Crystal record: SnGe9 (Cm)

The starting structure is that of Ge (Fd-3m), with 1/10 of the Ge replaced by Sn in one ordered arrangement.

We optimised the atoms and lattice with plane-wave PBE in GPAW, keeping the symmetry. For comparison we relaxed it with the machine-learned potential PET-OMAD-S and PBEsol (VASP).

Computing times, on virtual CPUs of a shared server
Method | k-points | One run
PBE (GPAW) | 7×7×7 | 5.4 min on 8 CPUs
PBEsol (VASP) | 7×7×7 | not given
r2SCAN (VASP) | 7×7×7 | not given
PET-OMAD-S | n/a | under 1 s on 1 CPU
One run is the wall time to compute the 10-atom cell from scratch, at fixed geometry with those k-points, plus any analysis of its bands, orbitals and charges, which differs between methods.

The crystal is monoclinic (Cm). Its primitive cell in fractional coordinates:
a, b, c = 4.142, 7.168, 9.258 Å; α, β, γ = 75.04°, 102.93°, 106.79°
Ge 0.3903 0.9476 0.833
Ge 0.1975 0.5975 0.7975
Ge 0.5981 0.5434 0.6528
Ge 0.3969 0.202 0.5918
Ge 0.7978 0.149 0.4466
Ge 0.6022 0.7961 0.4083
Ge 0.003 0.7414 0.2647
Ge 0.8033 0.4036 0.2029
Ge 0.2106 0.3686 0.0526
Sn 0.0004 0.0009 0.9999

Sn has 4 Ge at 2.63 to 2.67 Å.

Property | PBE | PET-OMAD-S | PBEsol
Formation energy (eV/atom) | 0.017 | 0.018 | 0.017
Volume per atom (Å³) | 25.09 | 23.89 | 24.23
Bulk modulus (GPa) | n/a | 59 | n/a

It has no band gap in PBE.

The measured band gap is 0.38 eV at 300 K (Lemieux-Leduc et al., 2024; one of 2 reports; on samples of about this composition whose sites are disordered), while PBE gives 0.00 eV.

At 0 K, PET-OMAD-S finds no imaginary vibration in a supercell of 80 atoms.